Crystal record: Cd2BiSbO6 (R-3)

This crystal was built from Zn2BiSbO6 (R3) by replacing Zn by Cd.

VASP relaxed the cell in r2SCAN, with PBE PAW potentials (O, Cd, Sb, Bi_d), a 520 eV cutoff, Gaussian smearing of 0.1 eV. That geometry also served for G0W0@r2SCAN (VASP). A copy was also relaxed with PBEsol (VASP).

Computing times, on virtual CPUs of a shared Intel Xeon server
Method | k-points | One run
r2SCAN (VASP) | 8×8×8 | 3.9 min on 12 CPUs
PBEsol (VASP) | 8×8×8 | 3.4 min on 2 CPUs
TASK (VASP) | 8×8×8 | 5.1 min on 6 CPUs
HSE06 (VASP) | 4×4×4 | 14 min on 16 CPUs
G0W0@r2SCAN (VASP) | 4×4×4 | 32 min on 16 CPUs
evGW@r2SCAN (VASP) | 2×2×2 | 5.7 min on 8 CPUs
G0W0+BSE (VASP) | 6×6×6 | 27 min on 16 CPUs
One run is the wall time to compute the 10-atom cell from scratch, at fixed geometry with those k-points, plus any analysis of its bands, orbitals and charges, which differs between methods. The time of a method with +BSE in its name includes its semilocal bands and screening, but not the run whose gap it borrows.

The G0W0@r2SCAN gap is rough, as its basis and k-mesh aren't fully converged. Spin-orbit coupling is left out of the properties listed below, though the crystal holds Bi and Sb. Optical values are for the mean permittivity over polarisations, from direct transitions, broadened by 0.1 eV or more, and lack excitons, local fields and phonons. They have a k-mesh of their own (12×12×12), which can leave them a few per cent off. For G0W0@r2SCAN they come from the transitions of r2SCAN, all moved by the difference between the direct gaps, which can jump by a few tenths of an eV where that gap changes its k-point or its bands. The onset of absorption is not the band gap. In tests on known crystals, it was typically 23% too low in PBEsol and 8% too low in r2SCAN. In tests on transparent crystals, the index at 589 nm was typically 11% too high in PBEsol and 6% too high in r2SCAN.

{"space_group": "R-3 (No. 148, hexagonal axes)", "abc_angstrom": [5.626, 5.626, 15.65], "angles": [90, 90, 120], "sites": [["O", "18f", 0.0607, 0.3488, 0.0962], ["Cd", "6c", 0, 0, 0.212], ["Sb", "3b", 0, 0, 0.5], ["Bi", "3a", 0, 0, 0]]}

At 0 K, the machine-learned potential PET-OMat-S finds no imaginary vibration in a supercell of 80 atoms.

Band gap (eV): r2SCAN gives 2.12, G0W0@r2SCAN gives 2.88, PBEsol gives 1.63
Formation energy (eV/atom): r2SCAN gives −1.420, PBEsol gives −1.309
Volume per atom (Å³): r2SCAN gives 14.30, PBEsol gives 14.28
Onset of strong absorption (10 per μm), in eV: r2SCAN gives 3.22, G0W0@r2SCAN gives 4.00, PBEsol gives 2.70
Reflectance at 589 nm (%): r2SCAN gives 16.5, G0W0@r2SCAN gives 13.9, PBEsol gives 20.9

In r2SCAN the gap is indirect; the valence edge is mainly O p. evGW@r2SCAN tends to overestimate gaps. The self-consistent evGW@r2SCAN in the program VASP gives a band gap of 3.14 eV. Excitons were added by the Bethe-Salpeter equation (G0W0+BSE, in VASP), on r2SCAN bands moved rigidly to the gap of G0W0@r2SCAN. The equation's k-mesh and limited bands can put its refractive index 5% off, or 10% near the absorption edge. Too narrow a borrowed gap puts the excitons too low by as much, and an index too high. In G0W0+BSE, the mean refractive index at 589 nm is 2.43.